Magnetic moments of Na3Fe3MnO8 (R-3m)

The starting structure is that of Li3Co3MnO8 (R-3m), with Co replaced by Fe, and Li replaced by Na.

VASP relaxed the atoms and the lattice in PBE+U, with PBE PAW potentials (O, Na_pv, Mn_pv, Fe_pv), a 520 eV cutoff, Gaussian smearing of 0.05 eV, U = 3.9 eV on Mn d, U = 5.3 eV on Fe d and 5×5×5 k-points along the computed cell's own vectors. r2SCAN was run once at that geometry, with no U, from the same starting spins. The spins are collinear and spin–orbit coupling is left out, so no moment has an orbital part. An atom's moment is the part within a sphere round it, so the atoms' moments needn't add up to the cell's. In a test, such moments on V to Ni lay typically 0.2 to 0.4 μB from measured ordered moments. In a test, a search of spin orders like the one below ended with antiparallel spins for three in four known antiferromagnets, and with parallel ones for seven in eight ferromagnets.

Computing times, on virtual CPUs of a shared server
Method | k-points | Work | Runs | Total CPU time
PBE+U (VASP) | 5×5×5 | 1 cell of 15 atoms, relaxed | 6 | 53 min
r2SCAN (VASP) | 5×5×5 | 1 cell of 15 atoms, fixed geometry | 1 | 22 min
A total includes any relaxation, mostly from another method's geometry, and further runs for band edges, spin states, other properties or references, whose cells and meshes can differ.

The PBE+U formation energy is against the pure elements, each relaxed by the same method but with no U on Mn or Fe. It includes the fitted corrections of Wang et al. (2021) that the Materials Project uses: −0.687 eV for each O, −1.668 eV for each Mn and −2.256 eV for each Fe. In a test on known compounds, such values lay typically 0.05 eV per atom from measured enthalpies, and over 0.18 in one case of ten. It doesn't show whether the crystal is stable against other compounds.

The crystal is trigonal (R-3m). Its 15-atom cell in JSON:
{"lattice_angstrom": [[3.0132, 1.7396, 5.4983], [-3.0132, 1.7396, 5.4983], [0.0, -3.4793, 5.4983]], "species": ["O", "O", "O", "O", "O", "O", "O", "O", "Na", "Na", "Na", "Mn", "Fe", "Fe", "Fe"], "fractional": [[0.7473, 0.2215, 0.2215], [0.2215, 0.7473, 0.2215], [0.2215, 0.2215, 0.7473], [0.7324, 0.7324, 0.7324], [0.2676, 0.2676, 0.2676], [0.7785, 0.7785, 0.2527], [0.7785, 0.2527, 0.7785], [0.2527, 0.7785, 0.7785], [0.0, 0.5, 0.0], [0.5, 0.0, 0.0], [0.0, 0.0, 0.5], [0.0, 0.0, 0.0], [0.5, 0.5, 0.0], [0.5, 0.0, 0.5], [0.0, 0.5, 0.5]]}

Spin moments in μB, in the same order of atoms:
PBE+U: 0.22 0.22 0.22 0.27 0.27 0.22 0.22 0.22 0.00 0.00 0.00 −3.13 4.28 4.28 4.28
r2SCAN: 0.24 0.24 0.24 0.33 0.33 0.24 0.24 0.24 0.00 0.00 0.00 −2.91 4.12 4.12 4.12

Property | Method and value
Net spin moment of the 15-atom cell | PBE+U gives 12.00 μB, r2SCAN gives 12.00 μB
Formation energy | PBE+U gives −1.852 eV/atom
Volume | PBE+U gives 11.53 Å³ per atom

In PBE+U the state given has antiparallel spins that don't cancel, and a gap at the computed k-points. Its spins started with sizes of 5 μB on Mn and 5 μB on Fe. The crystal was first relaxed from a start with parallel spins, and two other patterns of signs were then tried at that geometry. The lower lay 19 meV per atom of Fe or Mn below the first state, so it was relaxed in its turn and is the one given. The first had parallel spins, with a net moment of 18.00 μB for this cell. An order that wasn't tried may lie lower. The relaxation kept the symmetry of the atoms and their starting spins. Any distortions of under 0.02 Å were then averaged out.